Relaxed structures: MoSiC2

In MoSiC2, every Mo atom was replaced by Nb or W. Each began in the structure of MoSiC2, and the atoms and the lattice relaxed within its symmetry.

MoSiC2 (P-4m2), relaxed in LDA (Quantum ESPRESSO):
{"group": "P-4m2", "cell": {"a": 3.095, "c": 4.758}, "sites": [["C", "2g", 0, 0.5, 0.2274], ["Mo", "1d", 0, 0, 0.5], ["Si", "1b", 0.5, 0.5, 0]]}

MoSiC2 (P-4m2), relaxed in SCAN (VASP):
{"group": "P-4m2", "cell": {"a": 3.126, "c": 4.789}, "sites": [["C", "2g", 0, 0.5, 0.2268], ["Mo", "1d", 0, 0, 0.5], ["Si", "1b", 0.5, 0.5, 0]]}

MoSiC2 (P-4m2), relaxed in PBEsol (SIESTA):
{"group": "P-4m2", "cell": {"a": 3.132, "c": 4.801}, "sites": [["C", "2g", 0, 0.5, 0.23], ["Mo", "1d", 0, 0, 0.5], ["Si", "1b", 0.5, 0.5, 0]]}

NbSiC2 (P-4m2), relaxed in LDA (Quantum ESPRESSO):
{"group": "P-4m2", "cell": {"a": 3.17, "c": 4.774}, "sites": [["C", "2g", 0, 0.5, 0.2214], ["Nb", "1d", 0, 0, 0.5], ["Si", "1b", 0.5, 0.5, 0]]}

WSiC2 (P-4m2), relaxed in PBE (GPAW):
{"group": "P-4m2", "cell": {"a": 3.158, "c": 4.792}, "sites": [["C", "2g", 0, 0.5, 0.2293], ["Si", "1b", 0.5, 0.5, 0], ["W", "1d", 0, 0, 0.5]]}

WSiC2 (P-4m2), relaxed in SCAN (VASP):
{"group": "P-4m2", "cell": {"a": 3.139, "c": 4.751}, "sites": [["C", "2g", 0, 0.5, 0.2283], ["Si", "1b", 0.5, 0.5, 0], ["W", "1d", 0, 0, 0.5]]}

WSiC2 (P-4m2), relaxed in PBEsol (SIESTA):
{"group": "P-4m2", "cell": {"a": 3.148, "c": 4.781}, "sites": [["C", "2g", 0, 0.5, 0.2307], ["Si", "1b", 0.5, 0.5, 0], ["W", "1d", 0, 0, 0.5]]}
